Relaxed structures: Sc5Al3N8

One point defect at a time was put into Sc5Al3N8: Al vacancy (site 2 of 2); Sc vacancy (site 2 of 3). The perfect cell has 32 atoms. Its lattice was held, and the atoms relaxed.

Sc5Al3N8 (C2/m), relaxed in PBEsol (VASP):
{"group": "C2/m", "cell": {"a": 10.571, "b": 6.141, "c": 5.31, "beta": 109.5}, "sites": [["Al", "2d", 0, 0.5, 0.5], ["Al", "4g", 0, 0.2528, 0], ["N", "4i", 0.1139, 0.5, 0.246], ["N", "4i", 0.1197, 0, 0.2364], ["N", "8j", 0.1195, 0.2572, 0.75], ["Sc", "2c", 0, 0, 0.5], ["Sc", "4f", 0.25, 0.25, 0.5], ["Sc", "4i", 0.2487, 0.5, 0.0016]]}

A neutral Al vacancy (site 2 of 2) in Sc5Al3N8 (C2/m), 32-atom cell, spin-polarized, relaxed in r2SCAN (VASP):
{"group": "C2/m", "cell": {"a": 12.291, "b": 6.167, "c": 10.626, "beta": 125.13}, "sites": [["Al", "2c", 0, 0, 0.5], ["Al", "8j", 0.249, 0.2565, 0.2477], ["N", "4i", 0.1268, 0, 0.7394], ["N", "4i", 0.1283, 0.5, 0.751], ["N", "4i", 0.1331, 0, 0.25], ["N", "4i", 0.1379, 0.5, 0.2562], ["N", "8j", 0.1238, 0.242, 0.5046], ["N", "8j", 0.1345, 0.2383, 0.0098], ["Sc", "2a", 0, 0, 0], ["Sc", "2d", 0, 0.5, 0.5], ["Sc", "4i", 0.2439, 0.5, 0.0052], ["Sc", "4i", 0.2491, 0, 0.4978], ["Sc", "8j", 0.0007, 0.2542, 0.245]]}

A neutral Al vacancy (site 2 of 2) in Sc5Al3N8 (C2/m), 32-atom cell, spin-polarized, relaxed in PBEsol (VASP) (doubtful):
{"group": "C2/m", "cell": {"a": 12.231, "b": 6.141, "c": 10.571, "beta": 125.06}, "sites": [["Al", "2b", 0, 0.5, 0], ["Al", "8j", 0.2485, 0.2443, 0.7474], ["N", "4i", 0.127, 0.5, 0.2399], ["N", "4i", 0.1279, 0, 0.2511], ["N", "4i", 0.1326, 0.5, 0.7498], ["N", "4i", 0.137, 0, 0.7564], ["N", "8j", 0.1237, 0.2571, 0.0039], ["N", "8j", 0.134, 0.2641, 0.5084], ["Sc", "2a", 0, 0, 0], ["Sc", "2d", 0, 0.5, 0.5], ["Sc", "4i", 0.2436, 0, 0.5055], ["Sc", "4i", 0.2496, 0.5, 0.9984], ["Sc", "8j", 0.001, 0.2456, 0.7452]]}

A neutral Sc vacancy (site 2 of 3) in Sc5Al3N8 (C2/m), 32-atom cell, spin-polarized, relaxed in r2SCAN (VASP):
{"group": "P-1", "cell": {"a": 6.167, "b": 6.876, "c": 9.221, "alpha": 81.2, "beta": 70.46, "gamma": 63.35}, "sites": [["Al", "2i", 0.2455, 0.5011, 0.5021], ["Al", "2i", 0.2525, 0.9853, 0.9987], ["Al", "2i", 0.2572, 0.2509, 0.247], ["N", "2i", 0.0947, 0.7775, 0.0012], ["N", "2i", 0.1168, 0.5083, 0.7462], ["N", "2i", 0.1222, 0.2627, 0.4915], ["N", "2i", 0.1312, 0.0012, 0.2458], ["N", "2i", 0.3571, 0.4895, 0.2728], ["N", "2i", 0.3819, 0.7378, 0.4975], ["N", "2i", 0.3834, 0.2176, 0.013], ["N", "2i", 0.3857, 0.9942, 0.7541], ["Sc", "1b", 0, 0, 0.5], ["Sc", "1c", 0, 0.5, 0], ["Sc", "1f", 0.5, 0, 0.5], ["Sc", "2i", 0.0101, 0.7423, 0.2458], ["Sc", "2i", 0.2568, 0.7472, 0.7561], ["Sc", "2i", 0.4984, 0.7459, 0.242]]}

A neutral Sc vacancy (site 2 of 3) in Sc5Al3N8 (C2/m), 32-atom cell, spin-polarized, relaxed in PBEsol (VASP) (doubtful):
{"group": "P-1", "cell": {"a": 6.141, "b": 6.843, "c": 9.182, "alpha": 81.13, "beta": 70.46, "gamma": 63.34}, "sites": [["Al", "2i", 0.2456, 0.5011, 0.5031], ["Al", "2i", 0.2558, 0.2525, 0.2451], ["Al", "2i", 0.2581, 0.9865, 0.9986], ["N", "2i", 0.0981, 0.7774, 0.0012], ["N", "2i", 0.1184, 0.5073, 0.7463], ["N", "2i", 0.1225, 0.2618, 0.4923], ["N", "2i", 0.1307, 0.0013, 0.2461], ["N", "2i", 0.3575, 0.4909, 0.2722], ["N", "2i", 0.3754, 0.2236, 0.0115], ["N", "2i", 0.381, 0.7392, 0.4978], ["N", "2i", 0.3855, 0.9946, 0.754], ["Sc", "1b", 0, 0, 0.5], ["Sc", "1c", 0, 0.5, 0], ["Sc", "1f", 0.5, 0, 0.5], ["Sc", "2i", 0.0094, 0.7434, 0.2459], ["Sc", "2i", 0.2573, 0.7475, 0.7565], ["Sc", "2i", 0.5, 0.2555, 0.7593]]}
